Relaxed structures from a DFT study of interstitial P in Si3N4 (P31c)

They can include metastable forms and reference structures, such as a clean host or a free molecule. Learned potentials proposed many of the starting structures, and made any amorphous part.

A periodic cell (N96PSi72, atomic moments summing to 0.5 μB), relaxed in r2SCAN:
169
Lattice="0 13.4278 0 11.6288 6.7139 0 -3.8763 6.7139 -11.2395" pbc="T T T"
Si -2.251 10.505 -11.223
Si 6.338 16.83 -11.217
Si -1.346 16.877 -11.233
Si 1.572 17.248 -11.236
Si -0.217 19.587 -11.236
Si 7.526 19.685 -11.194
Si 2.528 23.579 -11.238
N -2.689 8.847 -11.045
N 1.247 11.31 -11.02
N -2.436 13.398 -11.04
N 5.303 13.397 -11.021
N 1.217 15.561 -11.021
N -2.632 18.025 -11.026
N 5.118 18.036 -11.032
N 1.422 20.121 -11.023
N 5.047 22.295 -11.008
N 2.705 9.333 -9.702
N -1.714 11.109 -9.698
N 2.849 13.124 -9.709
N -1.155 16.043 -9.707
N 6.6 16.062 -9.695
N 2.195 17.827 -9.709
N -1.033 19.839 -9.712
N 6.733 19.819 -9.668
N 6.065 24.537 -9.71
Si 1.32 12.304 -9.599
Si 6.122 12.84 -9.597
Si -1.627 12.851 -9.597
N 0.001 13.425 -9.596
N 7.75 13.426 -9.599
Si 0.318 15.128 -9.601
Si 8.067 15.122 -9.599
Si -2.561 19.016 -9.606
Si 5.186 19.02 -9.592
Si 2.245 19.562 -9.602
N 3.875 20.143 -9.594
Si 4.177 21.849 -9.586
N -0.008 8.953 -8.748
N 3.88 15.664 -8.745
N 7.752 22.373 -8.744
Si -0.223 7.263 -8.438
Si 1.564 9.605 -8.43
Si -1.355 9.981 -8.415
Si 3.656 13.975 -8.432
Si -2.303 16.314 -8.437
Si 5.444 16.316 -8.414
Si 2.527 16.7 -8.433
Si 7.537 20.693 -8.401
Si 6.399 23.41 -8.435
N -2.634 8.822 -8.217
N 1.201 11.291 -8.216
N -2.449 13.447 -8.212
N 5.3 13.449 -8.216
N 1.25 15.538 -8.217
N -2.671 18.001 -8.222
N 5.08 18.003 -8.213
N 1.421 20.165 -8.221
N 5.123 22.25 -8.209
N -1.028 7.016 -6.911
N 2.184 9.024 -6.905
N -1.159 10.804 -6.893
N 6.588 10.807 -6.909
N 2.849 13.728 -6.903
N -1.688 15.735 -6.908
N 6.064 15.735 -6.894
N 2.717 17.521 -6.903
N 6.728 20.448 -6.881
Si 2.245 7.292 -6.798
Si 0.317 11.722 -6.786
Si 8.061 11.718 -6.8
N 0.006 13.424 -6.787
N 7.75 13.42 -6.791
Si -1.623 14.001 -6.785
Si 6.12 13.999 -6.787
Si 1.321 14.547 -6.793
Si 9.067 14.54 -6.789
Si 4.189 18.44 -6.785
N 3.876 20.141 -6.79
Si 5.194 21.263 -6.781
N 3.876 11.183 -5.946
N -0.005 17.9 -5.905
N 7.757 17.896 -5.936
Si -0.228 6.17 -5.623
Si 2.529 10.145 -5.624
Si 5.448 10.539 -5.628
Si 3.648 12.866 -5.624
Si -1.357 16.853 -5.624
Si 6.406 16.864 -5.621
Si 9.327 17.241 -5.613
Si 1.575 17.252 -5.623
Si 7.542 19.581 -5.616
N 1.427 6.681 -5.419
N 5.092 8.855 -5.404
N 1.249 11.3 -5.409
N 8.984 11.293 -5.417
N 5.288 13.4 -5.408
N 1.211 15.56 -5.412
N 8.951 15.556 -5.41
N 5.132 18.028 -5.409
N 9.187 20.097 -5.407
N -1.084 6.448 -4.135
N 2.721 9.33 -4.095
N 6.056 11.112 -4.093
N 2.848 13.098 -4.088
N -1.185 15.973 -4.126
N 6.584 16.047 -4.091
N 2.237 17.839 -4.112
N 9.951 17.797 -4.082
N 6.749 19.826 -4.083
Si 2.302 6.16 -4.012
N 3.926 6.721 -4
Si 4.2 8.425 -3.978
Si 1.319 12.271 -3.972
Si 9.034 12.317 -4.019
Si 6.104 12.847 -3.979
N 0.004 13.391 -3.984
N 7.726 13.434 -3.989
Si 0.313 15.087 -4.002
Si 8.057 15.13 -3.981
Si 5.218 19.015 -3.982
Si 10.005 19.531 -3.979
N -0.017 8.851 -3.083
N 7.769 8.952 -3.12
N 3.873 15.669 -3.123
Si 7.548 7.266 -2.813
Si 1.547 9.529 -2.815
Si 9.35 9.614 -2.817
Si 6.418 9.99 -2.815
Si 3.638 13.981 -2.816
Si 5.444 16.317 -2.814
Si 10.295 16.645 -2.811
Si 2.505 16.695 -2.821
N 1.565 6.888 -2.66
Si -0.197 7.076 -2.737
N 5.137 8.832 -2.595
N 1.188 11.239 -2.604
N 8.881 11.3 -2.631
N 5.285 13.452 -2.596
N 1.3 15.439 -2.641
N 8.966 15.545 -2.589
N 5.093 18.007 -2.594
N 9.185 20.149 -2.596
P -0.024 4.632 -2.21
N 2.734 4.082 -1.27
N 6.743 7.026 -1.279
N 2.209 9.045 -1.261
N 9.918 9.009 -1.262
N 6.584 10.809 -1.275
N 2.855 13.717 -1.272
N 6.054 15.745 -1.277
N 10.467 17.498 -1.28
Si 4.209 5.017 -1.172
N 3.908 6.716 -1.156
Si 2.294 7.324 -1.173
Si 10.001 7.268 -1.172
Si 5.216 7.842 -1.171
Si 0.309 11.696 -1.179
Si 8.041 11.739 -1.177
N 0.001 13.404 -1.169
N 7.738 13.436 -1.165
N 10.583 13.837 -1.181
Si 6.108 14.011 -1.174
Si 1.322 14.515 -1.184
Si 9.035 14.583 -1.157
N -0.014 4.499 -0.354
N 3.882 11.19 -0.3
N 7.749 17.908 -0.312
Si 7.533 6.163 -0.001
Si 9.319 17.254 -0.004

A periodic cell (N96PSi72, charge +2, atomic moments summing to 0.6 μB), relaxed in r2SCAN:
169
Lattice="0 13.4278 0 11.6288 6.7139 0 -3.8763 6.7139 -11.2395" pbc="T T T"
Si 3.647 12.872 -11.236
Si 6.285 16.783 -11.166
Si 7.512 19.712 -11.197
Si 2.521 23.578 -11.238
Si 5.444 23.972 -11.235
N -2.709 8.86 -11.043
N 1.232 11.305 -11.023
N -2.461 13.398 -11.037
N 5.296 13.389 -11.014
N 1.219 15.566 -11.026
N -2.622 18.024 -11.02
N 5.097 18.008 -10.975
N 1.431 20.115 -11.024
N 5.08 22.282 -11.015
N 2.711 9.333 -9.706
N -1.765 11.115 -9.72
N 2.843 13.122 -9.708
N -1.156 16.044 -9.715
N 6.602 16.055 -9.665
N 2.202 17.827 -9.714
N -1.029 19.84 -9.716
N 6.728 19.816 -9.683
N 6.065 24.534 -9.703
Si 1.314 12.303 -9.598
Si 6.121 12.835 -9.586
Si -1.636 12.857 -9.596
N -0.007 13.423 -9.604
N 7.751 13.421 -9.595
Si 0.317 15.128 -9.602
Si 8.071 15.112 -9.587
Si -2.554 19.015 -9.596
Si 5.178 19.02 -9.554
Si 2.245 19.562 -9.595
N 3.877 20.145 -9.592
Si 4.183 21.851 -9.588
N -0.011 8.961 -8.757
N 3.88 15.663 -8.74
N 7.753 22.375 -8.747
Si -0.222 7.271 -8.444
Si 1.565 9.607 -8.433
Si -1.363 9.986 -8.425
Si 3.655 13.972 -8.428
Si -2.301 16.316 -8.439
Si 5.437 16.313 -8.384
Si 2.525 16.698 -8.432
Si 7.535 20.699 -8.401
Si 6.401 23.409 -8.429
N -2.634 8.823 -8.213
N 1.193 11.292 -8.217
N -2.455 13.447 -8.214
N 5.302 13.451 -8.209
N 1.247 15.538 -8.218
N -2.66 18.003 -8.206
N 5.087 18.002 -8.186
N 1.419 20.168 -8.217
N 5.125 22.248 -8.209
N -1.027 7.019 -6.911
N 2.183 9.03 -6.904
N -1.17 10.813 -6.903
N 6.597 10.8 -6.897
N 2.851 13.729 -6.898
N -1.689 15.737 -6.906
N 6.065 15.731 -6.877
N 2.709 17.524 -6.901
N 6.722 20.445 -6.888
Si 2.249 7.3 -6.798
Si 0.31 11.725 -6.787
Si 8.063 11.717 -6.789
N 0.001 13.427 -6.787
N 7.758 13.418 -6.773
Si -1.626 14.003 -6.79
Si 6.125 13.996 -6.78
Si 1.321 14.544 -6.797
Si 9.07 14.545 -6.787
Si 4.181 18.44 -6.769
N 3.875 20.141 -6.782
Si 5.191 21.262 -6.781
N 3.878 11.187 -5.931
N -0.011 17.901 -5.893
N 7.746 17.9 -5.93
Si -0.208 6.175 -5.645
Si 2.524 10.153 -5.627
Si 5.447 10.534 -5.627
Si 3.655 12.873 -5.622
Si -1.355 16.847 -5.628
Si 6.4 16.865 -5.609
Si 1.573 17.247 -5.625
Si 9.318 17.25 -5.622
Si 7.532 19.586 -5.617
N 1.427 6.693 -5.411
N 5.088 8.849 -5.398
N 1.244 11.308 -5.405
N 8.985 11.287 -5.379
N 5.301 13.398 -5.398
N 1.214 15.56 -5.411
N 8.959 15.558 -5.403
N 5.117 18.02 -5.391
N 9.173 20.119 -5.408
N -1.039 6.465 -4.118
N 2.718 9.332 -4.093
N 6.073 11.11 -4.09
N 2.85 13.119 -4.088
N -1.172 15.98 -4.109
N 6.596 16.038 -4.082
N 2.198 17.83 -4.094
N 9.929 17.831 -4.09
N 6.725 19.834 -4.085
Si 2.261 6.142 -3.995
N 3.884 6.713 -3.973
Si 4.186 8.415 -3.982
Si 1.324 12.295 -3.981
Si 9.084 12.339 -4.027
Si 6.114 12.841 -3.976
N 0.004 13.409 -3.977
Si 0.332 15.094 -4.001
Si 8.068 15.13 -3.978
Si 5.195 19.015 -3.974
Si 9.999 19.56 -3.991
N 7.756 13.409 -3.949
N 0.004 8.985 -3.129
N 7.737 8.968 -3.13
N 3.889 15.653 -3.121
Si -0.211 7.317 -2.832
Si 7.52 7.26 -2.812
Si 9.325 9.487 -2.824
Si 1.585 9.62 -2.814
Si 6.37 9.982 -2.82
Si 3.662 13.965 -2.811
Si 5.458 16.312 -2.806
Si 2.548 16.685 -2.838
Si 10.273 16.721 -2.811
N 1.431 6.766 -2.611
N 5.112 8.826 -2.588
N 1.221 11.298 -2.586
N 5.304 13.437 -2.587
N 1.251 15.534 -2.606
N 9.001 15.547 -2.598
N 5.079 17.998 -2.59
N 9.178 20.191 -2.607
N 9.242 11.295 -2.506
P -0.38 4.571 -2.235
N 2.69 4.107 -1.301
N 6.727 7.022 -1.278
N 2.189 9.034 -1.28
N 6.633 10.807 -1.301
N 2.853 13.737 -1.276
N 10.601 13.776 -1.277
N 6.074 15.733 -1.277
N 10.465 17.531 -1.276
Si 4.193 5.016 -1.171
N 3.873 6.713 -1.164
Si 9.998 7.242 -1.158
Si 2.257 7.31 -1.179
Si 5.193 7.834 -1.164
N 9.909 8.991 -1.247
Si 0.322 11.716 -1.165
N 0.003 13.419 -1.166
N 7.769 13.419 -1.167
Si 6.122 14.002 -1.167
Si 1.319 14.533 -1.181
Si 9.05 14.583 -1.168
Si 8.075 11.734 -1.118
N -0.108 4.494 -0.465
N 3.892 11.19 -0.324
N 7.746 17.902 -0.315
Si 1.609 3.791 -0.009
Si 2.537 10.158 -0.003
Si 5.462 10.539 -0.004
Si 3.661 12.874 -0.003

A periodic cell (N48PSi36, charge -3), relaxed in r2SCAN:
85
Lattice="3.8763 -6.7139 5.6197 -7.7525 0 5.6197 -3.8763 -6.7139 -5.6197" pbc="T T T"
N -3.958 -6.695 -4.001
N -2.842 -8.756 -2.647
N -6.395 -6.643 -2.616
N -2.667 -4.611 -2.594
N -5.055 -9.303 -1.293
N -8.803 -6.439 -1.292
N -5.618 -4.383 -1.284
N -1.154 -2.675 -1.284
N -1.674 -11.123 -1.211
Si -3.598 -8.38 -1.165
N -3.922 -6.677 -1.156
N -1.043 -6.418 -1.209
Si -5.558 -6.111 -1.19
Si -2.563 -5.594 -1.17
Si -6.165 -9.575 0.003
Si -8.014 -7.266 0.003
Si -5.224 -3.284 -0.015
Si -2.302 -2.884 -0.015
Si -1.359 -9.994 0.068
N -0.002 -8.954 0.051
Si -0.224 -7.258 0.068
N -2.603 -8.779 0.195
N -6.361 -6.711 0.201
N -2.67 -4.556 0.202
N -5.303 -8.964 1.387
N -8.972 -6.825 1.387
N -5.017 -4.087 1.521
N -1.706 -2.304 1.52
Si 0.265 -11.727 1.644
N -1.246 -10.853 1.575
Si -10.381 -7.797 1.58
Si -2.538 -7.8 1.644
Si -5.44 -7.258 1.58
N -1.027 -6.926 1.574
N -3.821 -6.659 1.618
Si -3.524 -4.974 1.643
Si -1.689 -0.567 1.644
N -4.019 -11.106 2.544
N -7.759 -4.643 2.545
N 0.143 -4.4 2.545
Si -4.184 -12.791 2.795
Si -2.428 -10.534 2.81
Si -5.601 -9.972 2.837
Si -7.953 -6.579 2.839
Si -0.157 -6.064 2.81
Si -6.217 -3.944 2.795
Si -9.051 -3.552 2.81
Si 1.918 -3.597 2.838
Si -1.234 -3.415 2.795
P -7.755 -8.952 2.862
N -6.505 -11.515 2.971
N -2.663 -8.82 3.025
N 1.444 -6.72 3.026
N -6.164 -6.591 2.971
N -2.556 -4.575 3.003
N -6.561 -2.218 3.005
N -0.989 -6.378 4.335
N -5.528 -4.405 4.327
N -5.041 -9.322 4.409
Si -3.566 -8.418 4.449
Si 2.244 -6.137 4.45
Si -2.515 -5.566 4.429
Si -7.44 -1.759 4.43
Si -6.455 -12.356 4.455
N -3.823 -6.7 4.463
Si -5.46 -6.127 4.455
N -0.002 -8.954 5.28
N -3.878 -2.24 5.264
Si -0.234 -7.268 5.605
Si -5.21 -3.308 5.623
Si -6.175 -9.611 5.688
N -6.608 -11.295 5.815
N -2.613 -8.844 5.821
N -6.302 -6.789 5.815
N 1.398 -6.747 5.823
N -2.634 -4.569 5.819
N -6.516 -2.154 5.82
N -5.113 -4.359 7.006
N -1.034 -7.043 7.14
N -5.486 -9.082 7.194
N -3.858 -6.795 7.238
Si -3.568 -5.094 7.199
Si -2.547 -7.895 7.263
Si -5.487 -7.337 7.264
N -3.893 -6.773 10.084

A periodic cell (N48PSi36, charge -3), relaxed in r2SCAN:
85
Lattice="3.8763 -6.7139 5.6197 -7.7525 0 5.6197 -3.8763 -6.7139 -5.6197" pbc="T T T"
N -3.847 -6.721 -4.016
N -2.76 -8.947 -2.767
N -6.326 -6.684 -2.625
N -2.603 -4.606 -2.632
N -1.196 -2.509 -1.351
N -1.662 -11.112 -1.321
N -4.94 -9.274 -1.312
N -1.622 -7.167 -1.335
N -8.761 -6.386 -1.285
N -5.609 -4.378 -1.294
Si -3.256 -8.221 -1.239
N -3.925 -6.624 -1.19
Si -5.51 -6.117 -1.187
Si -2.427 -5.605 -1.165
Si -6.085 -9.569 -0.062
Si -0.287 -7.193 -0.068
Si -1.345 -9.993 -0.002
Si -7.955 -7.234 0.028
Si -5.196 -3.269 -0.033
Si -2.3 -2.877 -0.04
N -6.322 -6.701 0.203
N -2.809 -4.516 0.172
N -2.686 -8.942 0.269
N -1.158 -10.841 1.524
N -5.528 -9.016 1.508
N -5.016 -4.059 1.505
N -1.664 -2.311 1.493
Si 0.341 -11.728 1.625
Si -2.553 -7.868 1.625
Si -10.264 -7.836 1.59
Si -5.48 -7.277 1.605
N -1.006 -7.133 1.588
N -8.753 -6.989 1.554
N -3.846 -6.703 1.622
Si -3.554 -4.987 1.626
Si -1.599 -0.58 1.623
N -7.698 -4.435 2.291
N -3.877 -11.191 2.466
N 0.009 -4.538 2.495
Si 1.571 -3.871 2.745
Si -4.082 -12.871 2.8
Si -2.309 -10.536 2.788
Si -5.211 -10.135 2.788
Si -0.214 -6.216 2.792
Si -6.159 -3.82 2.759
Si -9.057 -3.48 2.785
Si -1.268 -3.405 2.812
N -6.493 -11.3 2.992
N -2.687 -8.861 3.022
N -6.296 -6.714 2.983
N 1.458 -6.695 2.999
Si -7.964 -6.111 2.96
N -2.582 -4.578 2.989
N -6.513 -2.124 3
N -5.33 -4.364 4.218
N -5.018 -9.348 4.331
N -1.009 -6.394 4.342
Si -6.42 -12.278 4.431
Si -3.562 -8.396 4.441
N -3.854 -6.697 4.427
Si -5.542 -6.12 4.432
Si 2.268 -6.127 4.422
Si -2.552 -5.571 4.408
Si -7.426 -1.684 4.407
P -7.96 -5.106 5.002
N -7.752 -8.961 5.335
N 0.007 -8.912 5.273
N -3.814 -2.204 5.31
Si -5.161 -3.262 5.544
Si -6.181 -9.556 5.619
Si -0.202 -7.24 5.606
N -6.433 -2.076 5.747
N -6.539 -11.277 5.809
N -2.603 -8.807 5.812
N -6.188 -6.954 5.79
N 1.446 -6.717 5.818
N -2.621 -4.555 5.802
N -1.002 -7.015 7.142
N -5.021 -4.119 7.081
N -5.523 -9.059 7.155
Si -2.531 -7.833 7.237
Si -3.532 -5.006 7.211
Si -5.455 -7.343 7.25
N -3.83 -6.709 7.264
N -3.852 -6.694 10.048

A periodic cell (N48PSi36, charge +3), relaxed in r2SCAN:
85
Lattice="3.8763 -6.7139 5.6197 -7.7525 0 5.6197 -3.8763 -6.7139 -5.6197" pbc="T T T"
N -3.877 -6.724 -3.972
N -2.532 -8.862 -2.567
N -6.325 -6.705 -2.595
N -2.621 -4.61 -2.598
N -1.679 -11.124 -1.305
N -5.014 -9.341 -1.304
N -8.789 -6.382 -1.3
N -1.041 -6.415 -1.304
N -5.553 -4.404 -1.281
N -1.166 -2.606 -1.283
Si -3.563 -8.413 -1.167
N -3.875 -6.726 -1.171
Si -5.506 -6.136 -1.178
Si -2.586 -5.583 -1.167
Si -1.462 -10.067 0.032
Si -6.176 -9.607 -0.035
Si -7.973 -7.257 -0.033
Si -0.233 -7.145 0.018
Si -5.227 -3.274 -0.003
Si -2.308 -2.892 -0.006
N -2.632 -8.839 0.215
N -6.338 -6.723 0.21
N -2.659 -4.585 0.218
N -1.135 -10.784 1.54
N -5.564 -9.028 1.517
N -1.014 -7.07 1.533
N -8.782 -7.019 1.518
N -5.042 -4.102 1.525
N -1.679 -2.317 1.521
Si -10.318 -7.832 1.604
Si -2.574 -7.844 1.649
Si -5.503 -7.288 1.607
N -3.881 -6.715 1.644
Si -3.571 -5.007 1.636
Si -1.637 -0.59 1.637
Si 0.321 -11.739 1.653
N -3.861 -11.211 2.473
N -0.036 -4.489 2.468
N -7.749 -4.449 2.474
Si -4.08 -12.901 2.791
Si -2.298 -10.541 2.83
Si -5.154 -10.15 2.776
Si -0.231 -6.178 2.823
Si -8.003 -6.106 2.776
Si 1.525 -3.893 2.772
Si -6.174 -3.798 2.793
Si -9.111 -3.434 2.827
Si -1.387 -3.448 2.79
N -2.687 -8.859 3.02
N -6.394 -6.789 3.045
N 1.423 -6.673 3.015
N -2.65 -4.602 3.027
N -6.54 -2.124 3.027
N -6.58 -11.181 3.056
P -7.787 -9.016 3.386
N -5.035 -9.322 4.32
N -1.038 -6.419 4.336
N -5.582 -4.417 4.321
Si -5.505 -6.138 4.446
Si -2.561 -5.595 4.442
Si -7.443 -1.702 4.443
Si -6.442 -12.306 4.455
Si -3.542 -8.398 4.453
N -3.886 -6.712 4.451
Si 2.249 -6.169 4.451
N -7.76 -8.967 5.106
N -0.002 -8.953 5.31
N -3.877 -2.238 5.297
Si -6.065 -9.662 5.645
Si -0.224 -7.268 5.615
Si -5.235 -3.273 5.582
N -6.546 -11.29 5.838
N -2.641 -8.835 5.838
N -6.335 -6.743 5.83
N 1.42 -6.725 5.836
N -2.652 -4.579 5.832
N -6.518 -2.128 5.833
N -1.036 -7.008 7.142
N -5.039 -4.095 7.139
N -5.61 -9.021 7.157
Si -3.564 -5.022 7.221
Si -2.552 -7.838 7.258
Si -5.506 -7.283 7.266
N -3.873 -6.71 7.266
N -3.87 -6.708 10.069

A periodic cell (N48PSi36, charge -2, atomic moments summing to 0.5 μB), relaxed in r2SCAN:
85
Lattice="3.8763 -6.7139 5.6197 -7.7525 0 5.6197 -3.8763 -6.7139 -5.6197" pbc="T T T"
N -3.877 -6.72 -3.968
N -2.693 -8.862 -2.571
N -6.332 -6.726 -2.572
N -2.589 -4.63 -2.617
N -8.949 -6.622 -1.378
N -5.163 -4.312 -1.44
N -1.704 -11.118 -1.277
N -5.005 -9.374 -1.269
N -1.183 -2.603 -1.262
Si -3.588 -8.388 -1.154
N -1.035 -6.421 -1.233
Si -2.589 -5.596 -1.165
N -3.895 -6.697 -1.145
Si -5.622 -6.073 -1.077
Si -1.351 -9.984 -0.014
Si -6.186 -9.381 0.03
Si -0.212 -7.272 0.019
P -7.357 -4.998 -0.016
Si -5.233 -3.296 -0.022
Si -2.308 -2.888 0.027
Si -7.94 -7.139 0.054
N -2.619 -8.817 0.22
N -6.108 -7.31 0.157
N -2.643 -4.582 0.235
N -1.152 -10.815 1.491
N -1.67 -2.317 1.548
Si 0.318 -11.737 1.641
N -5.494 -9.122 1.639
N -8.79 -7.096 1.626
N -1.005 -7.041 1.557
N -5.002 -4.074 1.565
Si -10.322 -7.859 1.662
Si -2.539 -7.844 1.655
Si -5.437 -7.408 1.716
N -3.841 -6.721 1.698
Si -3.543 -5.017 1.656
Si -1.633 -0.58 1.671
N 0.003 -4.489 2.483
N -3.817 -11.218 2.618
N -7.737 -4.486 2.653
Si -2.217 -10.533 2.827
Si -0.223 -6.164 2.828
Si -6.159 -3.822 2.844
Si 1.56 -3.824 2.818
Si -9.093 -3.448 2.845
Si -1.335 -3.44 2.83
Si -4.091 -12.92 2.864
Si -5.185 -10.208 2.887
Si -7.983 -6.191 2.852
N -2.654 -8.851 3.038
N -6.311 -6.691 3.026
N 1.417 -6.705 3.037
N -2.612 -4.598 3.032
N -6.574 -2.144 3.022
N -6.505 -11.32 3.05
Si -6.467 -12.357 4.435
N -5.045 -9.272 4.36
N -1.02 -6.379 4.365
N -5.547 -4.399 4.37
Si -3.546 -8.387 4.462
N -3.859 -6.685 4.477
Si -5.493 -6.128 4.462
Si 2.221 -6.139 4.47
Si -2.551 -5.53 4.493
Si -7.448 -1.706 4.468
N -7.738 -8.958 5.318
N -3.946 -2.203 5.342
N 0.011 -8.932 5.369
Si -6.163 -9.622 5.632
Si -0.226 -7.258 5.645
Si -5.232 -3.257 5.645
N -6.563 -11.313 5.814
N -2.575 -8.752 5.821
N -6.317 -6.74 5.848
N -2.681 -4.489 5.841
N 1.417 -6.724 5.861
N -6.563 -2.149 5.868
N -5.55 -9.041 7.17
N -1.028 -6.984 7.157
N -5.042 -4.09 7.177
Si -2.542 -7.813 7.277
Si -5.49 -7.294 7.275
N -3.867 -6.691 7.279
Si -3.542 -4.972 7.253
N -3.924 -6.73 10.089

A periodic cell (N48PSi36, atomic moments summing to 0.6 μB), relaxed in r2SCAN:
85
Lattice="3.8763 -6.7139 5.6197 -7.7525 0 5.6197 -3.8763 -6.7139 -5.6197" pbc="T T T"
N -3.894 -6.741 -3.974
N -2.655 -8.855 -2.604
N -6.337 -6.696 -2.601
N -2.621 -4.629 -2.624
N -1.684 -11.106 -1.285
N -5.018 -9.339 -1.282
N -8.825 -6.449 -1.308
N -0.991 -6.404 -1.274
N -5.483 -4.413 -1.317
Si -3.535 -8.433 -1.171
N -3.845 -6.732 -1.181
Si -5.473 -6.153 -1.197
Si -2.542 -5.606 -1.18
N -1.154 -2.658 -1.247
Si -1.264 -9.992 -0.013
Si -6.179 -9.585 -0.017
Si -0.177 -7.301 0.004
Si -7.958 -7.244 -0.019
Si -5.25 -3.285 -0.015
Si -2.318 -2.901 0.015
N -2.569 -8.827 0.191
N -6.268 -6.831 0.165
N -2.662 -4.591 0.204
P -7.867 -4.38 0.579
N -1.181 -10.811 1.535
N -5.558 -9.044 1.522
N -8.774 -7.045 1.532
N -1.009 -7.013 1.519
N -5.004 -4.08 1.537
N -1.703 -2.32 1.534
Si 0.261 -11.753 1.633
Si -10.324 -7.848 1.633
Si -2.527 -7.843 1.616
Si -5.477 -7.317 1.621
N -3.855 -6.726 1.63
Si -3.541 -5.027 1.632
Si -1.648 -0.59 1.636
N -7.765 -4.454 2.432
N -3.877 -11.184 2.539
N 0.002 -4.465 2.479
Si -4.103 -12.875 2.808
Si -2.297 -10.534 2.811
Si -5.234 -10.147 2.813
Si -7.969 -6.227 2.818
Si -0.226 -6.147 2.799
Si -6.118 -3.79 2.816
Si 1.577 -3.828 2.807
Si -9.18 -3.394 2.842
Si -1.342 -3.436 2.807
N -6.506 -11.319 3.01
N -2.644 -8.842 3.008
N -6.313 -6.668 2.992
N 1.414 -6.647 3.031
N -2.619 -4.595 3.015
N -6.556 -2.133 3.003
N -5.047 -9.256 4.294
N -1.025 -6.398 4.334
N -5.588 -4.388 4.341
Si -6.49 -12.339 4.415
Si -3.557 -8.375 4.403
N -3.87 -6.682 4.43
Si -5.501 -6.128 4.44
Si -2.549 -5.574 4.443
Si -7.448 -1.714 4.443
Si 2.23 -6.12 4.457
N -7.652 -8.973 5.338
N -0.005 -8.963 5.304
N -3.882 -2.229 5.293
Si -0.23 -7.272 5.607
Si -5.224 -3.263 5.621
Si -6.021 -9.721 5.695
N -6.751 -11.337 5.766
N -2.596 -8.748 5.789
N -6.315 -6.698 5.831
N 1.412 -6.742 5.833
N -2.668 -4.562 5.822
N -6.509 -2.114 5.824
N -1.025 -7.006 7.142
N -5.033 -4.083 7.145
N -5.647 -8.953 7.247
Si -2.559 -7.806 7.245
Si -3.559 -4.995 7.243
Si -5.52 -7.24 7.27
N -3.877 -6.694 7.251
N -3.913 -6.749 10.042

A periodic cell (N48PSi36, charge +3), relaxed in HSE06:
85
Lattice="3.8763 -6.7139 5.6197 -7.7525 0 5.6197 -3.8763 -6.7139 -5.6197" pbc="T T T"
N -3.889 -6.712 -3.962
N -2.71 -8.875 -2.604
N -6.326 -6.675 -2.583
N -2.635 -4.602 -2.536
N -1.469 -10.964 -1.394
N -5.054 -9.341 -1.257
N -1.05 -6.459 -1.275
N -8.793 -6.404 -1.278
Si -3.596 -8.42 -1.168
N -5.573 -4.406 -1.243
N -1.173 -2.595 -1.24
N -3.884 -6.727 -1.14
Si -5.512 -6.139 -1.142
Si -2.574 -5.604 -1.122
Si -6.186 -9.593 0.026
Si -7.985 -7.27 0.022
Si -0.223 -7.243 -0.006
Si -5.223 -3.273 0.027
Si -2.319 -2.895 0.028
Si -1.445 -10.018 0.142
N -2.659 -8.851 0.232
N -6.346 -6.747 0.229
N -2.669 -4.584 0.254
N -1.004 -7.13 1.535
N -8.806 -7.011 1.54
N -5.057 -4.105 1.547
N -1.712 -2.293 1.549
N -1.179 -10.831 1.591
N -5.562 -9.015 1.559
Si -10.329 -7.828 1.643
Si -1.643 -0.563 1.646
Si 0.318 -11.745 1.718
Si -2.596 -7.85 1.668
Si -5.518 -7.27 1.654
N -3.882 -6.713 1.67
Si -3.586 -5.008 1.667
N -3.918 -11.219 2.526
N -7.773 -4.475 2.531
N -0.096 -4.509 2.511
Si 1.425 -3.841 2.696
Si -4.088 -12.913 2.821
Si -5.141 -10.085 2.828
Si -7.993 -6.158 2.813
Si -0.259 -6.205 2.824
Si -6.194 -3.834 2.822
Si -1.427 -3.421 2.831
Si -2.341 -10.568 2.878
Si -9.106 -3.447 2.883
N -2.738 -8.881 3.036
N -6.357 -6.709 3.046
N 1.425 -6.625 3.029
N -6.553 -2.145 3.05
N -2.676 -4.591 3.065
N -6.677 -11.098 3.171
P -7.892 -9.766 3.539
N -1.058 -6.429 4.343
N -5.036 -9.326 4.392
Si 2.285 -6.169 4.44
N -5.58 -4.413 4.355
Si -3.55 -8.393 4.492
N -3.89 -6.707 4.492
Si -5.519 -6.14 4.454
Si -2.574 -5.589 4.469
Si -7.439 -1.719 4.47
Si -6.415 -12.331 4.557
N -7.731 -9.093 5.21
N -0.002 -8.943 5.331
N -3.885 -2.245 5.347
Si -0.233 -7.26 5.624
Si -5.24 -3.269 5.596
Si -6.058 -9.666 5.726
N -6.336 -6.791 5.838
N 1.415 -6.663 5.824
N -6.52 -11.311 5.917
N -2.629 -8.826 5.861
N -2.65 -4.579 5.882
N -6.513 -2.122 5.856
N -5.087 -4.149 7.136
N -5.593 -9.02 7.225
N -1.035 -7.007 7.162
Si -3.602 -5.049 7.21
Si -2.544 -7.854 7.289
Si -5.511 -7.285 7.283
N -3.868 -6.721 7.311
N -3.853 -6.708 10.09
